Relaxed structures: BiSbTe3

Biaxial strain was applied to BiSbTe3 in the (0001) plane. Positive strain is tensile. The atoms and the rest of the lattice relaxed, so that the only stress is the imposed one.

BiSbTe3 (R3m), -0.75% biaxial strain in the (0001) plane, relaxed in PBE+D3(BJ):
{"group": "R3m", "cell": {"a": 4.298, "c": 30.312}, "sites": [["Bi", "3a", 0, 0, 0.6007], ["Sb", "3a", 0, 0, 0.3998], ["Te", "3a", 0, 0, 0.0021], ["Te", "3a", 0, 0, 0.2084], ["Te", "3a", 0, 0, 0.789]]}

BiSbTe3 (R3m), -1.5% biaxial strain in the (0001) plane, relaxed in PBE+D3(BJ):
{"group": "R3m", "cell": {"a": 4.265, "c": 30.558}, "sites": [["Bi", "3a", 0, 0, 0.3992], ["Sb", "3a", 0, 0, 0.6003], ["Te", "3a", 0, 0, 0.2111], ["Te", "3a", 0, 0, 0.7915], ["Te", "3a", 0, 0, 0.9978]]}

BiSbTe3 (R3m), -2.25% biaxial strain in the (0001) plane, relaxed in PBE+D3(BJ):
{"group": "R3m", "cell": {"a": 4.233, "c": 30.804}, "sites": [["Bi", "3a", 0, 0, 0.3992], ["Sb", "3a", 0, 0, 0.6004], ["Te", "3a", 0, 0, 0.2112], ["Te", "3a", 0, 0, 0.7914], ["Te", "3a", 0, 0, 0.9978]]}

BiSbTe3 (R3m), -2.25% biaxial strain in the (0001) plane, other dimensions held, relaxed in PBE+D3(BJ):
{"group": "R3m", "cell": {"a": 4.233, "c": 30.068}, "sites": [["Bi", "3a", 0, 0, 0.3997], ["Sb", "3a", 0, 0, 0.5997], ["Te", "3a", 0, 0, 0.2096], ["Te", "3a", 0, 0, 0.7931], ["Te", "3a", 0, 0, 0.9978]]}
